Relaxed structures: WSTe

Sheets with different numbers of (0001) layers were taken from layered WSTe, stacked as in the bulk. Indices refer to the conventional cell of the ordered crystal (R3m). Each sheet stands free in vacuum, and its atoms and in-plane lattice relaxed.

A sheet of WSTe (R3m), 1 layer, relaxed in PBE+D3(BJ) (VASP):
3
Lattice="3.329 0 0 -1.6645 2.883 0 0 0 16.4046" pbc="T T F"
S 1.664 0.961 6.497
W 0 0 7.985
Te 1.664 0.961 9.905

A sheet of WSTe (R3m), 2 layers, relaxed in PBE+D3(BJ) (VASP):
6
Lattice="3.3268 0 0 -1.6634 2.8811 0 0 0 22.8423" pbc="T T F"
S 1.663 0.96 6.441
W 0 0 7.931
Te 1.663 0.96 9.849
S 0 1.921 12.99
W 1.663 0.96 14.478
Te 0 1.921 16.397

A sheet of WSTe (R3m), 4 layers, relaxed in PBE+D3(BJ) (VASP):
12
Lattice="3.3272 0 0 -1.6636 2.8815 0 0 0 35.7176" pbc="T T F"
S 1.664 0.96 6.412
W 0 0 7.891
Te 1.664 0.96 9.814
S 0 1.921 12.907
W 1.664 0.96 14.389
Te 0 1.921 16.309
S 0 0 19.401
W 0 1.921 20.885
Te 0 0 22.805
S 1.664 0.96 25.905
W 0 0 27.389
Te 1.664 0.96 29.316
